Hexagonal Ca2Cd2AlAs from first principles

The starting structure is that of CaCdSn (P-62m), with Sn replaced by equal parts of Al and As in one ordered arrangement.

How was it computed?
PBEsol: plane-wave DFT (VASP), gave the structure
PET-OMat-S: machine-learned potential, relaxed for itself

Computing times, on virtual CPUs of a shared server
Method | k-points | One run
PBEsol (VASP) | 5×5×4 | 2.8 min on 4 CPUs
r2SCAN (VASP) | 5×5×4 | 7.1 min on 6 CPUs
PET-OMat-S | n/a | under 1 s on 1 CPU
One run is the wall time to compute the 18-atom cell from scratch, at fixed geometry with those k-points, plus any analysis of its bands, orbitals and charges, which differs between methods.

The density of states is a broadened average over interpolated bands, and can be 20% or more from the value at the Fermi level itself.

What does the calculation predict?
Formation energy (eV/atom): PBEsol gives −0.515, PET-OMat-S gives −0.499
Volume per atom (Å³): PBEsol gives 23.07, PET-OMat-S gives 24.32
Bulk modulus (GPa): PET-OMat-S gives 45
Density of states within 0.4 eV of E_F (states/eV per atom): PBEsol gives 0.29

It has no band gap in PBEsol.

What is known of its stability?
At 0 K, PET-OMat-S finds no imaginary vibration at the zone centre.

Where are the atoms?
data_Ca2Cd2AlAs
_symmetry_space_group_name_H-M 'P-6'
_symmetry_Int_Tables_number 174
_cell_length_a 7.435
_cell_length_b 7.435
_cell_length_c 8.676
_cell_angle_alpha 90
_cell_angle_beta 90
_cell_angle_gamma 120
loop_
_atom_site_label
_atom_site_fract_x
_atom_site_fract_y
_atom_site_fract_z
Al1 0 0 0
Al2 0.3333 0.6667 0.2583
Ca1 0.5826 0.0109 0
Ca2 0.6027 0.0128 0.5
As1 0.6667 0.3333 0.2535
As2 0 0 0.5
Cd1 0.0227 0.2624 0.2391